ScNbInC (P-6m2)

The starting structure is that of Hf2InC (P6_3/mmc), with Hf replaced by equal parts of Sc and Nb in one ordered arrangement.

How was it computed?
Structure relaxed by PBEsol in the program GPAW. Also run on that structure: r2SCAN (VASP). Relaxed separately: the machine-learned potential PET-OMat-S.

Computing times, on virtual CPUs of a shared server
Method | k-points | One run
PBEsol (GPAW) | 14×14×3 | 2.8 min on 2 CPUs
r2SCAN (VASP) | 14×14×3 | not given
PET-OMat-S | n/a | under 1 s on 1 CPU
One run is the wall time to compute the 8-atom cell from scratch, at fixed geometry with those k-points, plus any analysis of its bands, orbitals and charges, which differs between methods.

The density of states is a broadened average over interpolated bands, and can be 20% or more from the value at the Fermi level itself. The formation energy's elemental references include diamond-cubic C.

Where are the atoms?
data_ScNbInC
_symmetry_space_group_name_H-M 'P-6m2'
_symmetry_Int_Tables_number 187
_cell_length_a 3.202
_cell_length_b 3.202
_cell_length_c 14.709
_cell_angle_alpha 90
_cell_angle_beta 90
_cell_angle_gamma 120
loop_
_atom_site_label
_atom_site_fract_x
_atom_site_fract_y
_atom_site_fract_z
C1 0 0 0.2605
Sc1 0.3333 0.6667 0.1738
Nb1 0.6667 0.3333 0.3378
In1 0.6667 0.3333 0
In2 0.3333 0.6667 0.5

What does the calculation predict?
Property | Method and value
Formation energy (eV/atom) | PBEsol gives −0.625, PET-OMat-S gives −0.551
Volume per atom (Å³) | PBEsol gives 16.32, PET-OMat-S gives 17.10
Bulk modulus (GPa) | PET-OMat-S gives 107
Density of states at E_F (states/eV per atom) | PBEsol gives 0.38, r2SCAN gives 0.30

It has no band gap in PBEsol, and the states at the Fermi level are mainly Nb d and Sc d.

What is known of its stability?
At 0 K, PET-OMat-S finds no imaginary vibration in a supercell of 32 atoms.